Relaxed structures: Fe2Pt5Ni3

A uniaxial stress strained Fe2Pt5Ni3 along [010]. Positive strain is tensile. Indices refer to the conventional cell of the ordered crystal (C2/m). The atoms and the rest of the lattice relaxed, so that the only stress is the imposed one.

Fe2Pt5Ni3 (C2/m), spin-polarized, relaxed in PBEsol (VASP):
{"group": "C2/m", "cell": {"a": 8.419, "b": 3.668, "c": 8.492, "beta": 90.47}, "sites": [["Fe", "4i", 0.2002, 0, 0.3995], ["Ni", "2a", 0, 0, 0], ["Ni", "4i", 0.1055, 0, 0.6905], ["Pt", "2d", 0, 0.5, 0.5], ["Pt", "4i", 0.1004, 0.5, 0.2083], ["Pt", "4i", 0.1942, 0.5, 0.8956]]}

Fe2Pt5Ni3 (C2/m), -2% uniaxial strain along [010], spin-polarized, relaxed in PBEsol (VASP):
{"group": "C2/m", "cell": {"a": 8.483, "b": 3.595, "c": 8.564, "beta": 90.32}, "sites": [["Fe", "4i", 0.2012, 0, 0.3995], ["Ni", "2a", 0, 0, 0], ["Ni", "4i", 0.1075, 0, 0.6902], ["Pt", "2d", 0, 0.5, 0.5], ["Pt", "4i", 0.099, 0.5, 0.2087], ["Pt", "4i", 0.1934, 0.5, 0.8958]]}

Fe2Pt5Ni3 (C2/m), -1% uniaxial strain along [010], spin-polarized, relaxed in PBEsol (VASP):
{"group": "C2/m", "cell": {"a": 8.45, "b": 3.631, "c": 8.528, "beta": 90.39}, "sites": [["Fe", "4i", 0.2007, 0, 0.3995], ["Ni", "2a", 0, 0, 0], ["Ni", "4i", 0.1065, 0, 0.6903], ["Pt", "2d", 0, 0.5, 0.5], ["Pt", "4i", 0.0997, 0.5, 0.2085], ["Pt", "4i", 0.1938, 0.5, 0.8957]]}

Fe2Pt5Ni3 (C2/m), +1% uniaxial strain along [010], spin-polarized, relaxed in PBEsol (VASP):
{"group": "C2/m", "cell": {"a": 8.389, "b": 3.705, "c": 8.457, "beta": 90.55}, "sites": [["Fe", "4i", 0.1997, 0, 0.3996], ["Ni", "2a", 0, 0, 0], ["Ni", "4i", 0.1044, 0, 0.6907], ["Pt", "2d", 0, 0.5, 0.5], ["Pt", "4i", 0.1011, 0.5, 0.2081], ["Pt", "4i", 0.1947, 0.5, 0.8954]]}

Fe2Pt5Ni3 (C2/m), +2% uniaxial strain along [010], spin-polarized, relaxed in PBEsol (VASP):
{"group": "C2/m", "cell": {"a": 8.362, "b": 3.741, "c": 8.421, "beta": 90.66}, "sites": [["Fe", "4i", 0.1992, 0, 0.3997], ["Ni", "2a", 0, 0, 0], ["Ni", "4i", 0.1033, 0, 0.6909], ["Pt", "2d", 0, 0.5, 0.5], ["Pt", "4i", 0.1019, 0.5, 0.2079], ["Pt", "4i", 0.1951, 0.5, 0.8952]]}

Fe2Pt5Ni3 (C2/m), +2% uniaxial strain along [010], other dimensions held, spin-polarized, relaxed in PBEsol (VASP):
{"group": "C2/m", "cell": {"a": 8.419, "b": 3.741, "c": 8.492, "beta": 90.47}, "sites": [["Fe", "4i", 0.1991, 0, 0.3988], ["Ni", "2a", 0, 0, 0], ["Ni", "4i", 0.1044, 0, 0.6906], ["Pt", "2d", 0, 0.5, 0.5], ["Pt", "4i", 0.1012, 0.5, 0.2081], ["Pt", "4i", 0.195, 0.5, 0.8955]]}
